Relaxed structures from a DFT study of As on Ce's site in CeO2 (Fm-3m)

They can include metastable forms and reference structures, such as a clean host or a free molecule. Learned potentials proposed many of the starting structures, and made any amorphous part.

A periodic cell (AsCe19O40, charge +1), relaxed in r2SCAN:
60
Lattice="-2.7188 5.4377 8.1565 8.1565 5.4377 2.7188 -8.1565 5.4377 -2.7188" pbc="T T T"
O -7.138 6.429 -1.713
O -4.217 6.806 -1.342
Ce -2.766 8.118 -0.068
As 0.001 0.001 0.001
Ce -5.436 5.365 0.013
Ce -0.001 5.439 0
Ce -2.704 2.728 0.068
O -1.004 9.888 1.019
O -6.796 6.836 1.232
O 1.317 3.887 1.349
O -4.082 4.051 1.337
O -1.348 6.99 1.317
O 3.988 4.093 1.356
O -1.362 4.245 1.405
O 1.406 6.63 1.363
O -4.094 6.765 1.409
O -3.949 9.478 1.362
O 1.61 9.244 1.58
Ce 2.741 5.389 2.728
Ce -2.728 5.486 2.738
Ce 0.07 8.148 2.706
Ce -5.437 8.156 2.721
Ce -2.731 10.951 2.722
Ce -0.07 2.76 2.769
O -1.374 9.51 3.939
O -1.355 6.782 3.986
O 1.411 4.112 4.095
O 1.339 6.824 4.082
O 4.005 6.757 4.067
O -6.924 9.478 4.077
O -4.128 9.549 4.064
O -4.056 12.263 4.076
O -1.343 4.072 4.217
O -4.078 6.837 4.207
O 1.348 9.559 4.154
O -1.362 12.22 4.171
O 6.579 7.069 4.327
O -9.867 9.886 4.423
Ce 0.014 5.512 5.435
Ce -2.646 8.197 5.388
Ce 2.719 8.156 5.439
Ce -5.457 10.829 5.429
Ce 0.009 10.923 5.42
Ce -2.786 13.588 5.454
O -1.138 7.07 6.547
O 4.09 9.558 6.724
O 1.376 12.202 6.748
O 1.433 6.755 6.81
O -4.034 9.325 6.806
O -6.704 9.533 6.802
O 1.364 9.489 6.82
O -1.357 9.684 6.754
O -4.123 12.07 6.794
O -1.369 12.428 6.842
O -3.731 6.43 7.15
Ce -0.015 8.166 8.089
Ce 2.718 10.803 8.145
Ce 0.05 13.555 8.228
O 3.831 9.246 9.299
O 1.499 12.243 9.501

A periodic cell (AsCe19O40, charge -1), relaxed in r2SCAN:
60
Lattice="-2.7188 5.4377 8.1565 8.1565 5.4377 2.7188 -8.1565 5.4377 -2.7188" pbc="T T T"
O -6.679 6.9 -1.262
Ce -2.692 2.701 0.03
Ce -5.455 5.438 -0.031
Ce -2.693 8.173 0.03
O -1.347 4.109 1.332
O 1.367 4.104 1.337
O -1.348 6.766 1.331
O 1.367 6.771 1.337
O -4.122 9.518 1.336
O -4.069 4.069 1.355
O -6.804 6.787 1.396
O -4.069 6.806 1.355
O -1.471 9.407 1.448
O 1.477 9.413 1.455
Ce 0.002 2.68 2.68
Ce -2.716 5.437 2.699
Ce 2.719 5.437 2.707
Ce -5.454 8.156 2.705
Ce 0.001 8.195 2.68
Ce -2.696 10.874 2.671
O -1.368 4.068 4.06
O 1.348 4.077 4.059
O -4.089 6.799 4.068
O -1.368 6.804 4.059
O 1.348 6.799 4.059
O 4.034 6.794 4.055
O -6.839 9.52 4.055
O -4.094 9.514 4.057
O -1.358 9.53 4.101
O 1.352 9.526 4.113
O -9.606 9.607 4.069
O -4.093 12.235 4.056
O -1.357 12.218 4.102
O 6.684 6.906 4.168
Ce 0.011 5.438 5.385
Ce -2.716 8.182 5.399
Ce 2.703 8.157 5.423
Ce -5.44 10.875 5.43
Ce 0 10.875 5.448
Ce -2.716 13.567 5.397
O -3.991 6.713 6.786
O -1.448 6.707 6.786
O 1.32 6.793 6.774
O -6.746 9.522 6.779
O -4.061 9.493 6.769
O -1.352 9.482 6.793
O 1.358 9.51 6.812
O 4.068 9.511 6.788
O -6.746 12.227 6.779
O 1.358 12.239 6.813
O -4.061 12.259 6.768
O -1.352 12.268 6.793
As -2.711 5.433 7.598
Ce -2.709 10.875 8.137
Ce 2.697 10.876 8.128
Ce -0.012 8.128 8.198
Ce -0.012 13.621 8.199
O 1.39 9.507 9.508
O 4.169 9.603 9.507
O 1.388 12.243 9.508

A periodic cell (AsCe19O40, atomic moments summing to 0.8 μB), relaxed in r2SCAN:
60
Lattice="-2.7188 5.4377 8.1565 8.1565 5.4377 2.7188 -8.1565 5.4377 -2.7188" pbc="T T T"
O -6.683 6.896 -1.267
Ce -5.462 5.437 -0.025
Ce -2.702 2.719 0.053
Ce -2.702 8.156 0.053
O -1.346 4.112 1.343
O 1.379 4.102 1.33
O -1.347 6.764 1.343
O 1.379 6.771 1.33
O -4.116 9.514 1.332
O -4.066 4.072 1.377
O -6.805 6.792 1.391
O -4.065 6.802 1.377
O -1.462 9.41 1.438
O 1.475 9.414 1.452
Ce 0.007 2.677 2.673
Ce -2.714 5.438 2.718
Ce 2.732 5.437 2.7
Ce -5.456 8.153 2.704
Ce 0.007 8.198 2.673
Ce -2.696 10.875 2.655
O -1.36 4.064 4.089
O 1.36 4.082 4.053
O -4.094 6.807 4.098
O -1.361 6.809 4.089
O 1.36 6.794 4.053
O 4.04 6.798 4.051
O -6.857 9.513 4.052
O -4.103 9.518 4.055
O -1.365 9.533 4.087
O 1.351 9.522 4.11
O -9.643 9.64 4.107
O -4.103 12.232 4.054
O -1.364 12.216 4.088
O 6.692 6.905 4.158
Ce 0.047 5.438 5.364
Ce -2.719 8.22 5.374
Ce 2.7 8.159 5.423
Ce -5.455 10.875 5.431
Ce -0.001 10.875 5.434
Ce -2.719 13.53 5.373
O -3.951 6.674 6.829
O -1.486 6.672 6.825
O 1.3 6.799 6.772
O -6.755 9.523 6.788
O -4.068 9.485 6.767
O -1.356 9.474 6.782
O 1.352 9.517 6.806
O 4.063 9.505 6.816
O -6.755 12.227 6.788
O 1.352 12.232 6.806
O -4.068 12.265 6.767
O -1.356 12.276 6.781
As -2.719 5.437 7.444
Ce -2.708 10.875 8.143
Ce 2.666 10.875 8.102
Ce -0.004 8.136 8.211
Ce -0.004 13.613 8.211
O 1.415 9.505 9.502
O 4.206 9.638 9.546
O 1.415 12.246 9.502

A periodic cell (AsCe19O40, charge -1), relaxed in r2SCAN:
60
Lattice="-2.7188 5.4377 8.1565 8.1565 5.4377 2.7188 -8.1565 5.4377 -2.7188" pbc="T T T"
O -6.825 6.763 -1.388
Ce -2.699 2.685 -0.037
Ce -5.405 5.405 0.012
Ce 0.002 5.427 0.008
Ce -2.69 8.186 -0.006
As 0.283 0.32 0.212
O -4.077 4.067 1.337
O -6.786 6.799 1.33
O -4.072 6.794 1.347
O 1.35 9.6 1.334
O -1.367 4.04 1.355
O 1.352 4.069 1.379
O 4.035 4.107 1.365
O -1.347 6.744 1.378
O 1.342 6.83 1.356
O 4.037 6.802 1.364
O -4.135 9.529 1.35
O -1.477 9.395 1.481
Ce -0.03 2.74 2.744
Ce -2.722 5.436 2.71
Ce 2.703 5.458 2.723
Ce -5.439 8.158 2.712
Ce -0.022 8.179 2.702
Ce -2.695 10.841 2.699
O -1.374 4.104 4.044
O -4.069 6.796 4.038
O 6.922 6.754 4.01
O -9.413 9.406 3.974
O 1.319 4.077 4.098
O -1.353 6.818 4.142
O 1.375 6.797 4.08
O 4.132 6.793 4.083
O -6.756 9.543 4.085
O -4.058 9.505 4.074
O -1.341 9.545 4.125
O 1.373 9.513 4.074
O -4.101 12.229 4.087
O -1.366 12.257 4.058
Ce 2.735 8.149 5.429
Ce -5.432 10.882 5.44
Ce 0.007 10.887 5.436
Ce -0.022 5.41 5.462
Ce -2.749 8.142 5.451
Ce -2.74 13.618 5.471
O -4.169 6.88 6.697
O 4.088 9.522 6.748
O 1.321 6.821 6.79
O -6.786 9.519 6.791
O -4.061 9.531 6.795
O -1.331 9.469 6.81
O 1.375 9.523 6.794
O -4.074 12.197 6.822
O -1.366 12.175 6.798
O -6.807 12.254 6.789
O 1.353 12.256 6.782
O -1.454 6.716 6.973
Ce -0.029 13.616 8.135
Ce 0.041 8.199 8.156
Ce 2.744 10.878 8.175
O 3.963 9.408 9.399

A periodic cell (AsCe38O78, charge +1), relaxed in r2SCAN:
117
Lattice="-8.1565 5.4377 8.1565 -8.1565 -8.1565 5.4377 8.1565 5.4377 8.1565" pbc="T T T"
O -1.002 -1.002 1.008
Ce -2.736 0.079 2.741
O 1.348 1.359 3.933
O -4.064 -4.055 4.045
O -1.364 -1.355 3.957
O -4.085 -1.32 4.087
O -4.093 1.394 4.1
O -1.37 1.368 4.183
As -8.157 -8.155 5.437
Ce -5.42 -5.414 5.36
Ce -2.712 -2.705 5.421
Ce -5.445 0.018 5.449
Ce -0.008 0.002 5.433
Ce 2.688 2.705 5.398
Ce -2.753 2.737 5.471
O -7.156 -7.147 6.441
O 1.354 1.361 6.736
O -6.792 -4.195 6.793
O -4.073 -4.066 6.759
O -6.794 -1.357 6.797
O -4.077 -1.358 6.797
O -1.364 -1.357 6.797
O -4.073 1.351 6.835
O -1.366 1.36 6.84
O -6.793 1.481 6.798
O -4.231 4.078 6.805
O -1.437 4.082 6.8
O 1.292 4.079 6.792
O 3.963 4.081 6.785
O -7.156 4.432 7.153
Ce -5.445 -2.733 8.144
Ce -0.005 2.722 8.149
Ce -8.233 -5.416 8.172
Ce -8.15 0.007 8.158
Ce -2.712 -0.01 8.173
Ce -5.42 2.698 8.232
O -9.533 -4.058 9.516
O -6.818 -4.086 9.515
O -4.094 -4.109 9.493
O -6.793 -1.402 9.515
O -4.085 -1.395 9.506
O -9.512 -1.297 9.516
O -6.786 1.256 9.523
O -4.063 1.339 9.549
O -1.338 1.362 9.525
O 1.377 1.362 9.496
O -9.503 1.506 9.513
O -3.964 4.069 9.515
O -1.291 4.076 9.515
O 1.436 4.082 9.514
O 4.232 4.09 9.515
O -1.365 -1.36 9.634
O -6.553 3.836 9.746
Ce -2.737 -2.794 10.852
Ce -8.152 -2.711 10.876
Ce -10.844 0.04 10.859
Ce -5.405 -0.033 10.891
Ce 0.076 0.018 10.856
Ce -8.08 2.704 10.893
Ce -2.688 2.681 10.89
Ce 2.752 2.755 10.86
Ce -5.42 5.363 10.888
Ce 0.005 5.431 10.873
O -9.447 -1.355 12.233
O -6.721 -1.361 12.237
O -3.925 -1.368 12.233
O -12.12 -1.347 12.234
O -1.348 1.216 12.236
O -9.496 1.361 12.225
O 1.369 1.466 12.227
O -4.078 4.048 12.23
O -1.356 4.019 12.234
O 1.364 4.124 12.236
O -4.086 6.762 12.221
O -1.376 6.779 12.231
O 1.338 6.808 12.235
O -4.072 1.347 12.271
O -6.781 1.36 12.253
O -6.806 4.086 12.316
O -1.002 -1.715 12.587
Ce -10.881 -2.717 13.593
Ce -5.433 -2.717 13.594
Ce -8.162 -0.001 13.6
Ce -5.436 2.712 13.617
Ce 0.007 2.715 13.592
Ce -2.719 5.415 13.586
Ce -0.078 8.139 13.576
Ce -2.738 0.017 13.67
O -1.604 9.286 14.71
O -12.387 -1.357 14.942
O -9.521 1.362 14.909
O -1.351 1.443 14.948
O -4.078 6.801 14.92
O -9.594 -1.36 14.951
O -6.866 -1.358 14.956
O -4.194 -1.359 14.965
O -6.802 1.361 15.014
O -4.078 1.358 14.986
O -6.802 4.08 14.953
O -4.079 4.08 14.953
O -1.351 4.08 14.952
O -1.352 6.717 14.959
O -1.604 -1.126 15.196
Ce -2.738 8.142 16.236
Ce -10.911 -0.014 16.279
Ce -8.164 2.721 16.317
Ce -2.72 2.745 16.32
Ce -5.436 5.448 16.288
Ce -5.469 0.017 16.351
O -9.527 1.355 17.567
O -6.806 4.075 17.589
O -4.07 6.813 17.636
O -4.086 1.398 17.686
O -4.08 4.112 17.674
O -6.809 1.363 17.815
Ce -5.42 2.797 19.017
O -6.553 4.323 20.158

A periodic cell (AsCe38O78, charge -1), relaxed in r2SCAN:
117
Lattice="-8.1565 5.4377 8.1565 -8.1565 -8.1565 5.4377 8.1565 5.4377 8.1565" pbc="T T T"
O -1.479 -1.48 1.48
Ce -2.688 0 2.708
O -4.076 -4.076 4.097
O -4.077 -1.361 4.083
O -1.35 -1.354 4.133
O -1.354 1.348 4.135
O 1.355 1.348 4.134
O -4.08 1.37 4.085
Ce -2.718 -2.716 5.439
Ce -5.428 0.009 5.443
Ce -2.72 2.711 5.442
Ce 2.721 2.711 5.442
Ce -5.454 -5.453 5.488
Ce 0.001 -0.001 5.459
O -4.084 -4.086 6.814
O -6.802 -4.02 6.786
O -4.079 -1.359 6.797
O -1.363 -1.364 6.833
O -6.795 -1.322 6.8
O -6.792 1.411 6.786
O -4.076 1.354 6.812
O -1.363 1.363 6.828
O 1.365 1.363 6.828
O -4.117 4.075 6.791
O -1.367 4.077 6.799
O 1.368 4.077 6.799
O 4.117 4.076 6.793
O -6.89 4.175 6.81
O -6.674 -6.67 6.921
Ce -8.156 -5.467 8.149
Ce -5.447 -2.716 8.159
Ce -8.155 0.009 8.16
Ce -2.725 0.007 8.162
Ce -5.456 2.74 8.208
Ce 0.001 2.724 8.166
Ce -2.721 5.436 8.16
Ce 2.722 5.436 8.161
O -9.52 -4.086 9.518
O -6.791 -4.085 9.519
O -4.079 -4.072 9.518
O -9.512 -1.377 9.52
O -6.8 -1.378 9.52
O -4.084 -1.353 9.515
O -1.365 -1.353 9.533
O -9.511 1.312 9.506
O -6.801 1.313 9.507
O -4.084 1.367 9.538
O -1.361 1.366 9.526
O 1.362 1.366 9.525
O -4.032 4.083 9.507
O -1.348 4.08 9.52
O 1.35 4.08 9.521
O 4.034 4.082 9.506
O -6.677 3.958 9.635
Ce -8.156 -2.729 10.866
Ce -2.736 -2.718 10.862
Ce -10.875 0.004 10.888
Ce -5.436 0.003 10.888
Ce 0 0.018 10.868
Ce -8.156 2.748 10.867
Ce -2.723 2.718 10.89
Ce 2.725 2.717 10.89
Ce -5.468 5.437 10.865
Ce 0.001 5.431 10.868
O -12.272 -1.359 12.228
O -9.522 -1.36 12.235
O -6.79 -1.36 12.235
O -4.041 -1.359 12.228
O -1.359 1.323 12.233
O 1.361 1.322 12.234
O -9.521 1.357 12.239
O -6.79 1.357 12.238
O -4.077 4.076 12.238
O -1.361 4.067 12.239
O 1.364 4.066 12.239
O -4.075 6.807 12.242
O -1.358 6.787 12.229
O 1.36 6.787 12.229
O -1.27 -1.447 12.251
O -4.078 1.361 12.253
O -6.804 4.083 12.29
Ce -8.156 0.004 13.593
Ce -2.7 -0.016 13.644
Ce -5.437 2.721 13.595
Ce 0.001 2.724 13.598
Ce -2.727 5.447 13.599
Ce 0.001 8.139 13.579
O -12.186 -1.367 14.943
O -4.125 -1.366 14.944
O -1.351 1.418 14.943
O -1.361 6.848 14.944
O -9.503 -1.359 14.952
O -6.808 -1.359 14.951
O -9.513 1.359 14.958
O -6.798 1.359 14.959
O -4.07 1.352 14.969
O -6.792 4.073 14.989
O -4.076 4.079 14.954
O -1.359 4.115 14.955
O -4.079 6.792 14.967
O -1.266 9.612 14.964
O -1.481 -1.231 15.077
Ce -10.877 -0.005 16.31
Ce -5.434 -0.006 16.309
Ce -8.156 2.721 16.318
Ce -2.708 2.722 16.315
Ce -5.43 5.445 16.319
Ce -2.698 8.178 16.363
O -9.52 1.351 17.679
O -6.791 1.351 17.678
O -4.076 1.366 17.674
O -6.79 4.086 17.69
O -4.07 4.085 17.67
O -4.071 6.805 17.695
Ce -5.418 2.72 19.017
O -6.887 3.989 20.409
As -8.153 2.719 21.215

A periodic cell (AsCe38O78, atomic moments summing to 0.8 μB), relaxed in r2SCAN:
117
Lattice="-8.1565 5.4377 8.1565 -8.1565 -8.1565 5.4377 8.1565 5.4377 8.1565" pbc="T T T"
O -1.468 -1.468 1.475
Ce -2.68 0 2.709
O -4.074 -4.075 4.107
O -4.075 -1.36 4.084
O -1.35 -1.354 4.138
O -1.353 1.348 4.134
O 1.355 1.348 4.134
O -4.081 1.372 4.088
Ce -2.714 -2.716 5.444
Ce -5.421 0.005 5.444
Ce -2.716 2.707 5.441
Ce 2.718 2.707 5.442
Ce -5.445 -5.445 5.507
Ce 0.001 -0.002 5.462
O -4.084 -4.088 6.818
O -6.8 -4.018 6.783
O -4.078 -1.359 6.797
O -6.797 -1.316 6.8
O -6.789 1.428 6.781
O -4.073 1.351 6.821
O -1.363 1.362 6.826
O 1.365 1.362 6.826
O -4.134 4.073 6.786
O -1.371 4.078 6.799
O 1.373 4.078 6.798
O 4.136 4.073 6.787
O -6.922 4.205 6.849
O -6.682 -6.676 6.915
O -1.36 -1.367 6.851
Ce -8.155 -5.471 8.15
Ce -5.455 -2.712 8.158
Ce -8.155 0.012 8.163
Ce -2.726 0.009 8.161
Ce -5.448 2.732 8.227
Ce 0.001 2.731 8.158
Ce -2.721 5.436 8.161
Ce 2.724 5.436 8.162
O -9.519 -4.083 9.517
O -6.791 -4.083 9.518
O -4.083 -4.068 9.516
O -9.508 -1.371 9.521
O -6.802 -1.372 9.52
O -4.09 -1.355 9.514
O -9.513 1.318 9.509
O -6.798 1.318 9.51
O -4.083 1.366 9.546
O -1.357 1.37 9.522
O 1.359 1.37 9.521
O -4.036 4.079 9.507
O -1.35 4.081 9.518
O 1.353 4.081 9.519
O 4.038 4.079 9.506
O -1.371 -1.349 9.563
O -6.687 3.97 9.631
Ce -2.775 -2.72 10.839
Ce 0.001 0.055 10.844
Ce -8.155 -2.727 10.864
Ce -10.871 0.006 10.896
Ce -5.44 0.006 10.896
Ce -2.727 2.719 10.896
Ce 2.729 2.719 10.896
Ce -8.155 2.755 10.871
Ce -5.474 5.437 10.867
Ce 0.001 5.42 10.86
O -12.289 -1.357 12.223
O -9.527 -1.36 12.237
O -6.784 -1.359 12.238
O -4.022 -1.357 12.223
O -1.361 1.302 12.226
O 1.363 1.302 12.227
O -9.52 1.357 12.247
O -6.79 1.357 12.247
O -4.078 4.078 12.239
O -1.361 4.054 12.24
O 1.365 4.054 12.239
O -4.073 6.81 12.245
O -1.354 6.776 12.226
O 1.357 6.776 12.226
O -1.233 -1.486 12.294
O -4.08 1.363 12.264
O -6.804 4.084 12.296
Ce -8.155 0.004 13.599
Ce -5.439 2.722 13.601
Ce 0.002 2.725 13.597
Ce -2.733 5.443 13.601
Ce 0.002 8.098 13.556
Ce -2.708 -0.006 13.664
O -12.189 -1.365 14.944
O -6.805 -1.361 14.95
O -4.122 -1.364 14.944
O -1.353 1.42 14.94
O -1.364 6.867 14.939
O -9.506 -1.361 14.951
O -9.51 1.36 14.977
O -6.8 1.36 14.978
O -4.07 1.35 14.974
O -6.795 4.07 15.006
O -4.076 4.08 14.954
O -1.356 4.122 14.955
O -4.081 6.789 14.977
O -1.231 9.643 15.005
O -1.472 -1.237 15.071
Ce -10.877 -0.01 16.31
Ce -5.433 -0.01 16.31
Ce -8.156 2.719 16.33
Ce -2.699 2.726 16.314
Ce -5.429 5.447 16.317
Ce -2.706 8.17 16.383
O -9.526 1.342 17.709
O -6.785 1.342 17.708
O -4.071 1.37 17.673
O -6.784 4.089 17.72
O -4.064 4.082 17.669
O -4.071 6.804 17.702
Ce -5.379 2.718 18.995
O -6.921 3.952 20.449
As -8.155 2.717 21.06

A periodic cell (AsCe19O40, charge +1), relaxed in HSE06:
60
Lattice="-2.7188 5.4377 8.1565 8.1565 5.4377 2.7188 -8.1565 5.4377 -2.7188" pbc="T T T"
O -7.137 6.41 -1.724
O -4.23 6.831 -1.317
Ce -2.773 8.117 -0.074
As 0.002 0.001 0.001
Ce -5.435 5.352 0.02
Ce 0.001 5.438 0
Ce -2.709 2.74 0.066
O -0.993 9.906 1.019
O -6.793 6.852 1.209
O 1.3 3.84 1.342
O -4.098 4.032 1.312
O -1.34 7.037 1.3
O 3.973 4.123 1.367
O -1.367 4.29 1.41
O 1.41 6.586 1.368
O -4.096 6.749 1.437
O -3.926 9.463 1.363
O 1.633 9.2 1.614
Ce 2.742 5.383 2.732
Ce -2.731 5.493 2.741
Ce 0.067 8.136 2.712
Ce -5.437 8.158 2.72
Ce -2.738 10.963 2.723
Ce -0.074 2.76 2.774
O -1.4 9.484 3.926
O -1.365 6.753 3.973
O 1.437 4.128 4.097
O 3.984 6.737 4.061
O 1.313 6.844 4.099
O -6.947 9.463 4.075
O -4.155 9.566 4.062
O -4.03 12.282 4.06
O -1.317 4.046 4.23
O -4.08 6.852 4.23
O 1.342 9.578 4.174
O -1.352 12.191 4.185
O 6.545 7.114 4.351
O -9.879 9.904 4.422
Ce 0.021 5.525 5.435
Ce -2.642 8.198 5.383
Ce 2.719 8.157 5.439
Ce -5.459 10.821 5.426
Ce 0.014 10.931 5.416
Ce -2.783 13.576 5.448
O -1.105 7.114 6.524
O 4.096 9.578 6.703
O -1.35 9.727 6.749
O 1.379 12.187 6.721
O 1.455 6.736 6.816
O -4.016 9.279 6.815
O 1.38 9.47 6.845
O -6.691 9.561 6.791
O -4.127 12.025 6.789
O -1.376 12.474 6.858
O -3.733 6.411 7.162
Ce -0.008 8.177 8.092
Ce 2.717 10.789 8.137
Ce 0.055 13.554 8.233
O 3.806 9.201 9.264
O 1.513 12.268 9.475

A periodic cell (AsCe19O40, net moment 1 μB), relaxed in HSE06:
60
Lattice="-2.7188 5.4377 8.1565 8.1565 5.4377 2.7188 -8.1565 5.4377 -2.7188" pbc="T T T"
O -6.664 6.918 -1.239
Ce -5.464 5.438 -0.023
Ce -2.705 2.726 0.07
Ce -2.705 8.148 0.07
O -1.341 4.114 1.339
O 1.379 4.106 1.332
O -1.341 6.762 1.339
O 1.379 6.768 1.332
O -4.125 9.519 1.329
O -4.061 4.068 1.369
O -6.807 6.792 1.401
O -4.061 6.806 1.37
O -1.49 9.387 1.463
O 1.493 9.393 1.48
Ce 0.005 2.679 2.675
Ce -2.709 5.438 2.711
Ce 2.728 5.437 2.7
Ce -5.455 8.153 2.705
Ce 0.005 8.195 2.675
Ce -2.701 10.875 2.657
O 4.031 6.793 4.048
O -1.359 4.066 4.079
O 1.356 4.086 4.058
O -4.093 6.808 4.083
O -1.36 6.807 4.079
O 1.356 6.79 4.058
O -6.856 9.507 4.057
O -4.103 9.517 4.056
O -1.367 9.534 4.093
O 1.348 9.521 4.121
O -9.646 9.643 4.086
O -4.103 12.233 4.055
O -1.366 12.215 4.093
O 6.665 6.927 4.182
Ce 0.061 5.437 5.36
Ce -2.719 8.236 5.363
Ce 2.702 8.16 5.423
Ce -5.455 10.875 5.439
Ce -0.003 10.875 5.436
Ce -2.719 13.514 5.362
O -3.947 6.67 6.806
O -1.49 6.669 6.803
O 1.3 6.805 6.776
O -6.753 9.53 6.787
O -4.065 9.486 6.766
O -1.352 9.475 6.785
O 1.358 9.523 6.81
O 4.063 9.505 6.802
O -6.753 12.22 6.787
O 1.357 12.227 6.81
O -4.066 12.265 6.766
O -1.353 12.275 6.785
As -2.718 5.437 7.385
Ce -2.706 10.875 8.146
Ce 2.66 10.875 8.087
Ce 0 8.14 8.232
Ce 0 13.609 8.232
O 1.412 9.499 9.501
O 4.21 9.643 9.524
O 1.412 12.251 9.501

A periodic cell (AsCe19O40, charge -1), relaxed in HSE06:
60
Lattice="-2.7188 5.4377 8.1565 8.1565 5.4377 2.7188 -8.1565 5.4377 -2.7188" pbc="T T T"
O -6.655 6.922 -1.238
Ce -2.696 2.708 0.042
Ce -5.456 5.437 -0.027
Ce -2.696 8.166 0.042
O -4.065 4.066 1.347
O -1.344 4.112 1.327
O 1.368 4.106 1.338
O -4.065 6.809 1.347
O -1.344 6.763 1.326
O 1.368 6.768 1.339
O -4.133 9.521 1.335
O -6.806 6.789 1.403
O -1.499 9.384 1.471
O 1.501 9.39 1.48
Ce 0 2.683 2.682
Ce -2.715 5.437 2.694
Ce 2.716 5.438 2.706
Ce -5.455 8.153 2.708
Ce 0 8.191 2.682
Ce -2.703 10.874 2.674
O -1.366 4.07 4.05
O -1.366 6.802 4.049
O -9.609 9.607 4.046
O 1.344 4.079 4.063
O -4.088 6.801 4.054
O 1.344 6.797 4.063
O 4.023 6.791 4.054
O -6.841 9.513 4.059
O -4.095 9.515 4.058
O -1.358 9.531 4.107
O 1.35 9.524 4.121
O -4.094 12.235 4.057
O -1.358 12.217 4.107
O 6.657 6.929 4.19
Ce 0.016 5.438 5.388
Ce -2.716 8.186 5.392
Ce 2.701 8.16 5.426
Ce -5.444 10.875 5.433
Ce 0.003 10.875 5.449
Ce -2.716 13.563 5.39
O -3.99 6.712 6.764
O -1.452 6.707 6.762
O 1.317 6.799 6.778
O -6.743 9.529 6.778
O -4.057 9.494 6.767
O -1.348 9.483 6.798
O 1.362 9.516 6.816
O 4.069 9.51 6.775
O -6.743 12.22 6.778
O 1.362 12.234 6.817
O -4.058 12.258 6.766
O -1.348 12.267 6.797
As -2.713 5.434 7.553
Ce -2.706 10.875 8.144
Ce 2.699 10.876 8.116
Ce -0.006 8.133 8.211
Ce -0.006 13.617 8.213
O 1.392 9.502 9.51
O 4.169 9.604 9.484
O 1.391 12.248 9.51

A periodic cell (AsCe19O40, net moment 1 μB), relaxed in HSE06:
60
Lattice="-2.7188 5.4377 8.1565 8.1565 5.4377 2.7188 -8.1565 5.4377 -2.7188" pbc="T T T"
As -8.148 5.443 -2.715
O -7.154 6.412 -1.704
O -4.296 6.785 -1.359
Ce -5.434 5.359 0.008
Ce 0.005 5.435 0.011
Ce -2.747 8.138 -0.047
Ce -2.706 2.73 0.063
O -0.987 9.896 1.002
O -6.81 6.856 1.201
O 1.291 3.832 1.342
O -4.097 4.028 1.276
O 3.947 4.169 1.331
O -1.375 4.253 1.41
O 1.448 6.582 1.363
O -1.257 6.942 1.369
O -4.012 9.521 1.439
O -4.134 6.719 1.499
O 1.637 9.191 1.612
Ce 2.742 5.383 2.736
Ce -2.724 5.489 2.738
Ce 0.065 8.124 2.713
Ce -5.44 8.167 2.718
Ce -2.764 10.966 2.735
Ce -0.082 2.756 2.772
O -1.409 9.476 3.913
O -1.374 6.752 4.011
O 3.978 6.758 4.047
O -4.037 12.296 4.041
O 1.403 4.132 4.089
O 1.306 6.845 4.092
O -6.945 9.465 4.069
O -4.155 9.574 4.103
O -1.325 4.048 4.23
O 1.335 9.58 4.168
O -1.357 12.183 4.192
O -4.075 6.865 4.256
O 6.537 7.091 4.363
O -9.855 9.919 4.436
Ce 0.017 5.527 5.443
Ce -2.644 8.203 5.394
Ce 2.723 8.171 5.421
Ce -5.463 10.835 5.434
Ce 0.015 10.93 5.412
Ce -2.78 13.583 5.445
O -1.103 7.118 6.543
O 4.092 9.586 6.637
O -1.344 9.734 6.744
O -4.072 11.999 6.749
O 1.381 12.185 6.707
O 1.465 6.738 6.797
O -4.007 9.269 6.838
O 1.381 9.463 6.826
O -6.68 9.555 6.778
O -1.355 12.487 6.864
O -3.72 6.424 7.173
Ce 0.005 8.174 8.1
Ce 2.725 10.793 8.119
Ce 0.067 13.548 8.236
O 3.868 9.265 9.163
O 1.539 12.284 9.467

A periodic cell (AsCe19O40, charge +1), relaxed in DD-RSH-CAM:
60
Lattice="-2.7188 5.4377 8.1565 8.1565 5.4377 2.7188 -8.1565 5.4377 -2.7188" pbc="T T T"
O -7.139 6.394 -1.729
O -4.25 6.878 -1.299
Ce -2.776 8.116 -0.083
As 0.002 0.001 0.001
Ce -5.438 5.348 0.025
Ce 0.002 5.438 0
Ce -2.708 2.744 0.061
O -0.989 9.921 1.015
O -6.788 6.884 1.176
O 1.292 3.791 1.332
O -4.112 4 1.29
O -1.329 7.084 1.289
O 3.97 4.172 1.371
O -1.379 4.33 1.406
O 1.406 6.547 1.381
O -3.894 9.431 1.367
O -4.101 6.717 1.466
O 1.65 9.174 1.634
Ce 2.742 5.378 2.737
Ce -2.735 5.5 2.742
Ce 0.06 8.133 2.709
Ce -5.437 8.158 2.719
Ce -2.742 10.966 2.718
Ce -0.083 2.76 2.778
O -1.419 9.436 3.905
O -1.369 6.705 3.971
O -4.006 12.316 4.043
O 1.464 4.161 4.102
O 3.961 6.706 4.058
O 1.289 6.878 4.115
O -6.979 9.431 4.07
O -4.183 9.598 4.055
O 1.338 9.608 4.196
O -1.348 12.142 4.188
O -1.3 3.998 4.252
O -4.086 6.884 4.261
O 6.526 7.14 4.368
O -9.884 9.918 4.426
Ce 0.025 5.529 5.44
Ce -2.636 8.197 5.382
Ce 2.72 8.158 5.439
Ce -5.458 10.815 5.42
Ce 0.019 10.938 5.416
Ce -2.779 13.57 5.45
O -1.085 7.14 6.508
O 4.1 9.609 6.681
O 1.384 12.155 6.693
O 1.478 6.706 6.819
O -4.008 9.231 6.827
O -6.688 9.61 6.787
O -1.337 9.767 6.752
O -4.122 11.985 6.778
O 1.397 9.437 6.868
O -1.387 12.522 6.867
O -3.73 6.395 7.166
Ce -0.01 8.18 8.097
Ce 2.721 10.786 8.132
Ce 0.058 13.555 8.24
O 3.79 9.175 9.244
O 1.534 12.316 9.458
